Computed properties of WCrCuAl5 (P4/mmm)

WCrCuAl5 was built from WMoCuAl5 (P4/mmm; itself made from W2CuAl5 by substitution) by replacing Mo by Cr.

How was it computed?
GPAW relaxed the cell in PBE, with GPAW's PBE PAW data sets, plane waves to 550 eV, Gaussian smearing of 0.1 eV. A copy was also relaxed with the machine-learned potential SevenNet-l3i5.

Computing times, on virtual CPUs of a shared server
Method | k-points | One run
PBE (GPAW) | 9×9×4 | 2.5 min on 2 CPUs
SevenNet-l3i5 | n/a | under 1 s on 1 CPU
One run is the wall time to compute the 8-atom cell from scratch, at fixed geometry with those k-points, plus any analysis of its bands, orbitals and charges, which differs between methods.

The density of states is a broadened average over interpolated bands, and can be 20% or more from the value at the Fermi level itself. The orbitals' densities at the program's own Fermi level add up to more than the PBE density of states. Two such values in three are over 10% too low, and some by half. The properties listed below are for a state with no moment on Cr.

Where are the atoms?
The crystal is tetragonal (P4/mmm). Its primitive cell in extended XYZ format, in Å:
8
Lattice="3.7592 0 0 0 3.7592 0 0 0 8.0736" pbc="T T T"
Al 0 1.88 2.168
Al 1.88 0 5.906
Al 1.88 0 2.168
Al 0 1.88 5.906
Al 1.88 1.88 0
Cu 0 0 4.037
Cr 1.88 1.88 4.037
W 0 0 0

What does the calculation predict?
Property | PBE | SevenNet-l3i5
Formation energy (eV/atom) | −0.124 | −0.175
Volume per atom (Å³) | 14.26 | 14.28
Bulk modulus (GPa) | n/a | 156
Density of states at E_F (states/eV per atom) | 0.15 | n/a

It has no band gap in PBE, and the states at the Fermi level are mainly Cr d.

What is known of its stability?
At 0 K, SevenNet-l3i5 finds no imaginary vibration in a supercell of 32 atoms.